KRbEu2O4 (P2/m)

KRbEu2O4 was modelled from RbEuO2 (R-3m) by making a 1 + 1 superlattice of Rb and K (11-20) planes.

How was it computed?
VASP relaxed the cell in PBEsol, with PBE PAW potentials (O, K_sv, Rb_sv, Eu), a 520 eV cutoff, Gaussian smearing of 0.1 eV. A copy was also relaxed with the machine-learned potential MACE-MPA-0 and r2SCAN (VASP).

Computing times, on virtual CPUs of a shared Intel Xeon server
Method | k-points | One run
PBEsol (VASP) | 10×6×6 | 16 min on 16 CPUs
r2SCAN (VASP) | 10×6×6 | 30 min on 16 CPUs
HSE06 (VASP) | 6×4×3 | 4.4 h on 16 CPUs
MACE-MPA-0 | n/a | under 1 s on 1 CPU
One run is the wall time to compute the 8-atom cell from scratch, at fixed geometry with those k-points, plus any analysis of its bands, orbitals and charges, which differs between methods.

PBEsol: Without U the 4f levels lie too near the Fermi level. r2SCAN: Without U the 4f levels lie too near the Fermi level. The density of states is a broadened average over interpolated bands, and can be 20% or more from the value at the Fermi level itself. The spins were started parallel, and another order may lie lower. The k-mesh alone can make changes of about 3% in the density of states, so its trend here is hardly resolved.

What does the calculation predict?
Property | PBEsol | MACE-MPA-0 | r2SCAN
Band gap (eV) | 0.00 | n/a | 0.20
Formation energy (eV/atom) | −2.440 | −2.356 | −2.597
Spin moment per atom (μB) | 1.50 | n/a | 1.50
Volume per atom (Å³) | 17.08 | 17.96 | 17.48
Bulk modulus (GPa) | n/a | 66 | n/a
Density of states within 0.4 eV of E_F (states/eV per atom) | 1.08 | n/a | n/a

It has no band gap in PBEsol, and the states at the Fermi level are mainly Eu f.

What is known of its stability?
At 0 K, MACE-MPA-0 finds no imaginary vibration in a supercell of 64 atoms.

Where are the atoms?
The crystal is monoclinic (P2/m). Its primitive cell in extended XYZ format, in Å:
8
Lattice="0 0 -3.5367 1.86 -5.837 0 -6.6306 0.0371 0" pbc="T T T"
O -4.103 -1.294 0
O -3.188 -4.238 -1.768
O -0.668 -4.506 0
O -1.583 -1.562 -1.768
K 0 0 0
Rb 0.93 -2.918 -1.768
Eu -2.385 -2.9 0
Eu -3.315 0.019 -1.768